Relaxed structures: CS2

Hydrostatic pressure was applied to CS2. The atoms and the lattice relaxed at each pressure.

CS2 (P42/mnm), relaxed in rVV10 (VASP):
{"group": "P4_2/mnm", "cell": {"a": 5.159, "c": 5.768}, "sites": [["C", "2a", 0, 0, 0], ["S", "4f", 0.2138, 0.2138, 0]]}

CS2 (P42/mnm), relaxed in LDA (Quantum ESPRESSO):
{"group": "P4_2/mnm", "cell": {"a": 5.015, "c": 5.442}, "sites": [["C", "2a", 0, 0, 0], ["S", "4f", 0.2184, 0.2184, 0]]}

CS2 (P42/mnm), at 2 GPa, relaxed in HSE06+D3 (VASP):
{"group": "P4_2/mnm", "cell": {"a": 4.951, "c": 5.733}, "sites": [["C", "2a", 0, 0, 0], ["S", "4f", 0.2196, 0.2196, 0]]}

CS2 (P42/mnm), at 2 GPa, relaxed in rVV10 (VASP):
{"group": "P4_2/mnm", "cell": {"a": 4.861, "c": 5.57}, "sites": [["C", "2a", 0, 0, 0], ["S", "4f", 0.2265, 0.2265, 0]]}

CS2 (P42/mnm), at 2 GPa, relaxed in r2SCAN+D3(BJ) (our DFT code):
{"group": "P4_2/mnm", "cell": {"a": 4.885, "c": 5.584}, "sites": [["C", "2a", 0, 0, 0], ["S", "4f", 0.224, 0.224, 0]]}

CS2 (P42/mnm), at 2 GPa, relaxed in LDA (Quantum ESPRESSO):
{"group": "P4_2/mnm", "cell": {"a": 4.733, "c": 5.314}, "sites": [["C", "2a", 0, 0, 0], ["S", "4f", 0.2311, 0.2311, 0]]}

CS2 (P42/mnm), at 4 GPa, relaxed in HSE06+D3 (VASP):
{"group": "P4_2/mnm", "cell": {"a": 4.769, "c": 5.505}, "sites": [["C", "2a", 0, 0, 0], ["S", "4f", 0.2276, 0.2276, 0]]}

CS2 (P42/mnm), at 4 GPa, relaxed in rVV10 (VASP):
{"group": "P4_2/mnm", "cell": {"a": 4.72, "c": 5.438}, "sites": [["C", "2a", 0, 0, 0], ["S", "4f", 0.2328, 0.2328, 0]]}

CS2 (P42/mnm), at 4 GPa, relaxed in r2SCAN+D3(BJ) (our DFT code):
{"group": "P4_2/mnm", "cell": {"a": 4.729, "c": 5.44}, "sites": [["C", "2a", 0, 0, 0], ["S", "4f", 0.231, 0.231, 0]]}

CS2 (P42/mnm), at 4 GPa, relaxed in LDA (Quantum ESPRESSO):
{"group": "P4_2/mnm", "cell": {"a": 4.602, "c": 5.202}, "sites": [["C", "2a", 0, 0, 0], ["S", "4f", 0.2373, 0.2373, 0]]}

CS2 (P42/mnm), at 4 GPa, relaxed in r2SCAN+rVV10 (VASP):
{"group": "P4_2/mnm", "cell": {"a": 4.713, "c": 5.427}, "sites": [["C", "2a", 0, 0, 0], ["S", "4f", 0.2314, 0.2314, 0]]}

CS2 (P42/mnm), at 6 GPa, relaxed in HSE06+D3 (VASP):
{"group": "P4_2/mnm", "cell": {"a": 4.653, "c": 5.357}, "sites": [["C", "2a", 0, 0, 0], ["S", "4f", 0.2329, 0.2329, 0]]}

CS2 (P42/mnm), at 6 GPa, relaxed in rVV10 (VASP):
{"group": "P4_2/mnm", "cell": {"a": 4.627, "c": 5.336}, "sites": [["C", "2a", 0, 0, 0], ["S", "4f", 0.2372, 0.2372, 0]]}

CS2 (P42/mnm), at 6 GPa, relaxed in r2SCAN+D3(BJ) (our DFT code):
{"group": "P4_2/mnm", "cell": {"a": 4.629, "c": 5.33}, "sites": [["C", "2a", 0, 0, 0], ["S", "4f", 0.2357, 0.2357, 0]]}

CS2 (P42/mnm), at 6 GPa, relaxed in LDA (Quantum ESPRESSO):
{"group": "P4_2/mnm", "cell": {"a": 4.515, "c": 5.11}, "sites": [["C", "2a", 0, 0, 0], ["S", "4f", 0.2416, 0.2416, 0]]}

CS2 (P42/mnm), at 6 GPa, relaxed in r2SCAN+rVV10 (VASP):
{"group": "P4_2/mnm", "cell": {"a": 4.616, "c": 5.321}, "sites": [["C", "2a", 0, 0, 0], ["S", "4f", 0.2359, 0.2359, 0]]}
